Relaxed structures: Pb3SnO6

The amount of In in Pb3SnO6 was varied, by putting it in place of one Pb atom (site 1 of 2) in cells of 40 and 20 atoms. In each cell the atoms and the lattice relaxed.

Pb3SnO6 (R-3), relaxed in r2SCAN:
{"group": "R-3", "cell": {"a": 5.93, "c": 14.193}, "sites": [["O", "18f", 0.0246, 0.4418, 0.2557], ["Pb", "3a", 0, 0, 0], ["Pb", "6c", 0, 0, 0.2657], ["Sn", "3b", 0, 0, 0.5]]}

Pb3SnO6 (R-3), relaxed in r2SCAN+rVV10:
{"group": "R-3", "cell": {"a": 5.907, "c": 14.108}, "sites": [["O", "18f", 0.0231, 0.44, 0.2551], ["Pb", "3a", 0, 0, 0], ["Pb", "6c", 0, 0, 0.2637], ["Sn", "3b", 0, 0, 0.5]]}

In substituting for Pb (site 1 of 2) in Pb3SnO6 (R-3), 8.33% In, spin-polarized, relaxed in r2SCAN:
{"group": "R-3", "cell": {"a": 11.823, "c": 14.15}, "sites": [["In", "3a", 0, 0, 0], ["O", "18f", 0.009, 0.2158, 0.7471], ["O", "18f", 0.0112, 0.7178, 0.7447], ["O", "18f", 0.0378, 0.1537, 0.4105], ["O", "18f", 0.0556, 0.875, 0.9232], ["Pb", "6c", 0, 0, 0.2654], ["Pb", "9e", 0, 0.5, 0], ["Pb", "18f", 0.0076, 0.5025, 0.735], ["Sn", "3b", 0, 0, 0.5], ["Sn", "9d", 0, 0.5, 0.5]]}

In substituting for Pb (site 1 of 2) in Pb3SnO6 (R-3), 8.33% In, spin-polarized, relaxed in PBEsol:
{"group": "R-3", "cell": {"a": 11.836, "c": 14.118}, "sites": [["In", "3a", 0, 0, 0], ["O", "18f", 0.0104, 0.215, 0.7457], ["O", "18f", 0.0121, 0.7163, 0.7438], ["O", "18f", 0.0352, 0.1529, 0.4097], ["O", "18f", 0.0543, 0.8737, 0.9237], ["Pb", "6c", 0, 0, 0.2656], ["Pb", "9e", 0, 0.5, 0], ["Pb", "18f", 0.007, 0.5022, 0.7337], ["Sn", "3b", 0, 0, 0.5], ["Sn", "9d", 0, 0.5, 0.5]]}

In substituting for Pb (site 1 of 2) in Pb3SnO6 (R-3), 8.33% In, spin-polarized, relaxed in r2SCAN+rVV10:
{"group": "R-3", "cell": {"a": 11.782, "c": 14.062}, "sites": [["In", "3a", 0, 0, 0], ["O", "18f", 0.0066, 0.2138, 0.7495], ["O", "18f", 0.0111, 0.7177, 0.7445], ["O", "18f", 0.0384, 0.1541, 0.4106], ["O", "18f", 0.0545, 0.8742, 0.9231], ["Pb", "6c", 0, 0, 0.2641], ["Pb", "9e", 0, 0.5, 0], ["Pb", "18f", 0.0078, 0.5025, 0.7373], ["Sn", "3b", 0, 0, 0.5], ["Sn", "9d", 0, 0.5, 0.5]]}

In substituting for Pb (site 1 of 2) in Pb3SnO6 (R-3), 16.7% In, spin-polarized, relaxed in r2SCAN:
{"group": "R-3", "cell": {"a": 5.884, "c": 28.318}, "sites": [["In", "3a", 0, 0, 0], ["O", "18f", 0.0233, 0.5859, 0.8726], ["O", "18f", 0.025, 0.5978, 0.3719], ["Pb", "3b", 0, 0, 0.5], ["Pb", "6c", 0, 0, 0.1316], ["Pb", "6c", 0, 0, 0.3657], ["Sn", "6c", 0, 0, 0.2504]]}

In substituting for Pb (site 1 of 2) in Pb3SnO6 (R-3), 16.7% In, spin-polarized, relaxed in PBEsol:
{"group": "R-3", "cell": {"a": 5.891, "c": 28.215}, "sites": [["In", "3a", 0, 0, 0], ["O", "18f", 0.024, 0.5967, 0.372], ["O", "18f", 0.0259, 0.5927, 0.8719], ["Pb", "3b", 0, 0, 0.5], ["Pb", "6c", 0, 0, 0.1316], ["Pb", "6c", 0, 0, 0.3652], ["Sn", "6c", 0, 0, 0.2506]]}

In substituting for Pb (site 1 of 2) in Pb3SnO6 (R-3), 16.7% In, spin-polarized, relaxed in r2SCAN+rVV10:
{"group": "R-3", "cell": {"a": 5.864, "c": 28.143}, "sites": [["In", "3a", 0, 0, 0], ["O", "18f", 0.0223, 0.5865, 0.8728], ["O", "18f", 0.0238, 0.5973, 0.372], ["Pb", "3b", 0, 0, 0.5], ["Pb", "6c", 0, 0, 0.1306], ["Pb", "6c", 0, 0, 0.3665], ["Sn", "6c", 0, 0, 0.2505]]}
